Relaxed structures: Eu2H3Cl

In Eu2H3Cl, one Cl atom in 4 was replaced by Se, Br or I. All runs used one cell of 24 atoms, in which the atoms and the lattice relaxed.

Se substituting for Cl in Eu2H3Cl (P-3m1), 1 in 4, spin-polarized, relaxed in PBEsol:
{"group": "C2/m", "cell": {"a": 13.218, "b": 7.869, "c": 9.486, "beta": 134.11}, "sites": [["Cl", "2b", 0, 0.5, 0], ["Cl", "4f", 0.25, 0.25, 0.5], ["Eu", "4i", 0.0157, 0, 0.3295], ["Eu", "4i", 0.0189, 0.5, 0.3332], ["Eu", "8j", 0.2288, 0.2476, 0.1651], ["H", "4h", 0, 0.2508, 0.5], ["H", "4i", 0.1546, 0.5, 0.6649], ["H", "4i", 0.1614, 0, 0.6669], ["H", "4i", 0.2474, 0.5, 0.9998], ["H", "8j", 0.0943, 0.2521, 0.8328], ["Se", "2a", 0, 0, 0]]}

Se substituting for Cl in Eu2H3Cl (P-3m1), 1 in 4, spin-polarized, relaxed in r2SCAN:
{"group": "C2/m", "cell": {"a": 13.57, "b": 8.023, "c": 9.703, "beta": 134.3}, "sites": [["Cl", "2b", 0, 0.5, 0], ["Cl", "4f", 0.25, 0.25, 0.5], ["Eu", "4i", 0.0137, 0, 0.3283], ["Eu", "4i", 0.0173, 0.5, 0.3331], ["Eu", "8j", 0.2294, 0.2469, 0.1645], ["H", "4h", 0, 0.2502, 0.5], ["H", "4i", 0.1547, 0.5, 0.6642], ["H", "4i", 0.1626, 0, 0.6667], ["H", "4i", 0.2473, 0.5, 0.0004], ["H", "8j", 0.0939, 0.2524, 0.8325], ["Se", "2a", 0, 0, 0]]}

Se substituting for Cl in Eu2H3Cl (P-3m1), 1 in 4, spin-polarized, relaxed in HSE06:
{"group": "C2/m", "cell": {"a": 13.75, "b": 8.102, "c": 9.8, "beta": 134.41}, "sites": [["Cl", "2b", 0, 0.5, 0], ["Cl", "4f", 0.25, 0.25, 0.5], ["Eu", "4i", 0.0106, 0, 0.3268], ["Eu", "4i", 0.0186, 0.5, 0.3323], ["Eu", "8j", 0.2288, 0.2464, 0.1642], ["H", "4h", 0, 0.2383, 0.5], ["H", "4i", 0.1515, 0.5, 0.6628], ["H", "4i", 0.161, 0, 0.6641], ["H", "4i", 0.2487, 0, 0.9924], ["H", "8j", 0.0939, 0.2518, 0.831], ["Se", "2a", 0, 0, 0]]}

Se substituting for Cl in Eu2H3Cl (P-3m1), 1 in 4, spin-polarized, relaxed in HISS:
{"group": "C2/m", "cell": {"a": 13.705, "b": 8.096, "c": 9.766, "beta": 134.34}, "sites": [["Cl", "2b", 0, 0.5, 0], ["Cl", "4f", 0.25, 0.25, 0.5], ["Eu", "4i", 0.0094, 0, 0.3267], ["Eu", "4i", 0.0193, 0.5, 0.3316], ["Eu", "8j", 0.2284, 0.2464, 0.1642], ["H", "4h", 0, 0.2317, 0.5], ["H", "4i", 0.1501, 0.5, 0.6614], ["H", "4i", 0.1603, 0, 0.6618], ["H", "4i", 0.2474, 0, 0.9898], ["H", "8j", 0.0925, 0.2512, 0.8296], ["Se", "2a", 0, 0, 0]]}

Br substituting for Cl in Eu2H3Cl (P-3m1), 1 in 4, spin-polarized, relaxed in PBEsol:
{"group": "C2/m", "cell": {"a": 13.287, "b": 7.897, "c": 9.531, "beta": 134.15}, "sites": [["Br", "2a", 0, 0, 0], ["Cl", "2b", 0, 0.5, 0], ["Cl", "4f", 0.25, 0.25, 0.5], ["Eu", "4i", 0.1823, 0.5, 0.6632], ["Eu", "4i", 0.1857, 0, 0.6668], ["Eu", "8j", 0.0662, 0.2525, 0.8318], ["H", "4h", 0, 0.2524, 0.5], ["H", "4i", 0.008, 0.5, 0.6665], ["H", "4i", 0.0093, 0, 0.6668], ["H", "4i", 0.2479, 0.5, 0.9986], ["H", "8j", 0.2427, 0.2504, 0.8332]]}

Br substituting for Cl in Eu2H3Cl (P-3m1), 1 in 4, spin-polarized, relaxed in r2SCAN:
{"group": "C2/m", "cell": {"a": 13.685, "b": 8.064, "c": 9.773, "beta": 134.41}, "sites": [["Br", "2a", 0, 0, 0], ["Cl", "2b", 0, 0.5, 0], ["Cl", "4f", 0.25, 0.25, 0.5], ["Eu", "4i", 0.1806, 0.5, 0.6635], ["Eu", "4i", 0.1842, 0, 0.667], ["Eu", "8j", 0.0679, 0.2525, 0.8319], ["H", "4h", 0, 0.2533, 0.5], ["H", "4i", 0.0065, 0.5, 0.6664], ["H", "4i", 0.0086, 0, 0.6665], ["H", "4i", 0.2471, 0.5, 0.998], ["H", "8j", 0.2433, 0.2503, 0.8331]]}

Br substituting for Cl in Eu2H3Cl (P-3m1), 1 in 4, spin-polarized, relaxed in HSE06:
{"group": "C2/m", "cell": {"a": 13.903, "b": 8.168, "c": 9.916, "beta": 134.5}, "sites": [["Br", "2a", 0, 0, 0], ["Cl", "2b", 0, 0.5, 0], ["Cl", "4f", 0.25, 0.25, 0.5], ["Eu", "4i", 0.1803, 0.5, 0.6639], ["Eu", "4i", 0.1835, 0, 0.6671], ["Eu", "8j", 0.0685, 0.2522, 0.8319], ["H", "4h", 0, 0.2528, 0.5], ["H", "4i", 0.0068, 0.5, 0.6664], ["H", "4i", 0.0083, 0, 0.6664], ["H", "4i", 0.2478, 0.5, 0.9985], ["H", "8j", 0.2431, 0.2502, 0.8331]]}

Br substituting for Cl in Eu2H3Cl (P-3m1), 1 in 4, spin-polarized, relaxed in HISS:
{"group": "C2/m", "cell": {"a": 13.833, "b": 8.153, "c": 9.883, "beta": 134.41}, "sites": [["Br", "2a", 0, 0, 0], ["Cl", "2b", 0, 0.5, 0], ["Cl", "4f", 0.25, 0.25, 0.5], ["Eu", "4i", 0.1805, 0.5, 0.6638], ["Eu", "4i", 0.1839, 0, 0.6671], ["Eu", "8j", 0.0681, 0.2522, 0.8319], ["H", "4h", 0, 0.2529, 0.5], ["H", "4i", 0.006, 0.5, 0.6664], ["H", "4i", 0.0076, 0, 0.6663], ["H", "4i", 0.2477, 0.5, 0.9984], ["H", "8j", 0.2438, 0.2502, 0.8331]]}

I substituting for Cl in Eu2H3Cl (P-3m1), 1 in 4, spin-polarized, relaxed in PBEsol (doubtful):
{"group": "C2/m", "cell": {"a": 13.588, "b": 7.937, "c": 9.646, "beta": 134.61}, "sites": [["Cl", "2b", 0, 0.5, 0], ["Cl", "4f", 0.25, 0.25, 0.5], ["Eu", "4i", 0.1773, 0.5, 0.6582], ["Eu", "4i", 0.1861, 0, 0.667], ["Eu", "8j", 0.069, 0.2558, 0.8296], ["H", "4h", 0, 0.2567, 0.5], ["H", "4i", 0.0095, 0.5, 0.6667], ["H", "4i", 0.0127, 0, 0.6664], ["H", "4i", 0.2452, 0.5, 0.9967], ["H", "8j", 0.2422, 0.2508, 0.833], ["I", "2a", 0, 0, 0]]}

I substituting for Cl in Eu2H3Cl (P-3m1), 1 in 4, spin-polarized, relaxed in r2SCAN:
{"group": "C2/m", "cell": {"a": 13.972, "b": 8.113, "c": 9.883, "beta": 134.78}, "sites": [["Cl", "2b", 0, 0.5, 0], ["Cl", "4f", 0.25, 0.25, 0.5], ["Eu", "4i", 0.176, 0.5, 0.6586], ["Eu", "4i", 0.1851, 0, 0.6676], ["Eu", "8j", 0.0704, 0.256, 0.8298], ["H", "4h", 0, 0.2585, 0.5], ["H", "4i", 0.0072, 0.5, 0.6664], ["H", "4i", 0.012, 0, 0.6658], ["H", "4i", 0.2432, 0.5, 0.9954], ["H", "8j", 0.2422, 0.2505, 0.8326], ["I", "2a", 0, 0, 0]]}

I substituting for Cl in Eu2H3Cl (P-3m1), 1 in 4, spin-polarized, relaxed in HSE06:
{"group": "C2/m", "cell": {"a": 14.161, "b": 8.213, "c": 10.022, "beta": 134.87}, "sites": [["Cl", "2b", 0, 0.5, 0], ["Cl", "4f", 0.25, 0.25, 0.5], ["Eu", "4i", 0.1761, 0.5, 0.6593], ["Eu", "4i", 0.1848, 0, 0.668], ["Eu", "8j", 0.0705, 0.2551, 0.83], ["H", "4h", 0, 0.2577, 0.5], ["H", "4i", 0.0077, 0.5, 0.6667], ["H", "4i", 0.011, 0, 0.6653], ["H", "4i", 0.2453, 0.5, 0.9971], ["H", "8j", 0.2421, 0.2506, 0.8323], ["I", "2a", 0, 0, 0]]}

I substituting for Cl in Eu2H3Cl (P-3m1), 1 in 4, spin-polarized, relaxed in HISS:
{"group": "C2/m", "cell": {"a": 14.107, "b": 8.2, "c": 9.991, "beta": 134.78}, "sites": [["Cl", "2b", 0, 0.5, 0], ["Cl", "4f", 0.25, 0.25, 0.5], ["Eu", "4i", 0.1761, 0.5, 0.6591], ["Eu", "4i", 0.1852, 0, 0.668], ["Eu", "8j", 0.0704, 0.2554, 0.8298], ["H", "4h", 0, 0.2582, 0.5], ["H", "4i", 0.0068, 0.5, 0.6665], ["H", "4i", 0.0107, 0, 0.6652], ["H", "4i", 0.2447, 0.5, 0.9964], ["H", "8j", 0.2427, 0.2505, 0.8324], ["I", "2a", 0, 0, 0]]}
